Relaxed structures: MgAuGa

In MgAuGa, one Au atom in 9 (next to 6 Ga and 3 Mg) was replaced by Cu or Ag. All runs used one cell of 27 atoms, in which the atoms and the lattice relaxed.

MgAuGa (P31m), relaxed in PBEsol (GPAW):
{"group": "P31m", "cell": {"a": 7.374, "c": 3.359}, "sites": [["Au", "1a", 0, 0, 0.9996], ["Au", "2b", "1/3", "2/3", 0.5003], ["Ga", "3c", 0, 0.2817, 0.4997], ["Mg", "3c", 0, 0.6171, 0.0002]]}

Cu substituting for Au (next to 6 Ga and 3 Mg) in MgAuGa (P31m), 1 in 9, relaxed in PBEsol (GPAW):
{"group": "R3m", "cell": {"a": 12.776, "c": 9.883}, "sites": [["Au", "3a", 0, 0, 0.3186], ["Au", "3a", 0, 0, 0.6793], ["Au", "18c", 0.0004, 0.3318, 0.5], ["Cu", "3a", 0, 0, 0.002], ["Ga", "9b", 0.1814, 0.0907, 0.4987], ["Ga", "9b", 0.1866, 0.0933, 0.8488], ["Ga", "9b", 0.1878, 0.0939, 0.1524], ["Mg", "9b", 0.0743, 0.5371, 0.6661], ["Mg", "9b", 0.0774, 0.5387, 0.9984], ["Mg", "9b", 0.0826, 0.5413, 0.3355]]}

Ag substituting for Au (next to 6 Ga and 3 Mg) in MgAuGa (P31m), 1 in 9, relaxed in PBEsol (GPAW):
{"group": "R3m", "cell": {"a": 12.842, "c": 9.925}, "sites": [["Ag", "3a", 0, 0, 0], ["Au", "3a", 0, 0, 0.322], ["Au", "3a", 0, 0, 0.6776], ["Au", "18c", 0.0021, 0.3352, 0.1668], ["Ga", "9b", 0.1828, 0.0914, 0.4997], ["Ga", "9b", 0.1923, 0.0961, 0.1606], ["Ga", "9b", 0.1925, 0.0963, 0.8393], ["Mg", "9b", 0.075, 0.5375, 0.6668], ["Mg", "9b", 0.0793, 0.5397, 0.9983], ["Mg", "9b", 0.0819, 0.5409, 0.3351]]}
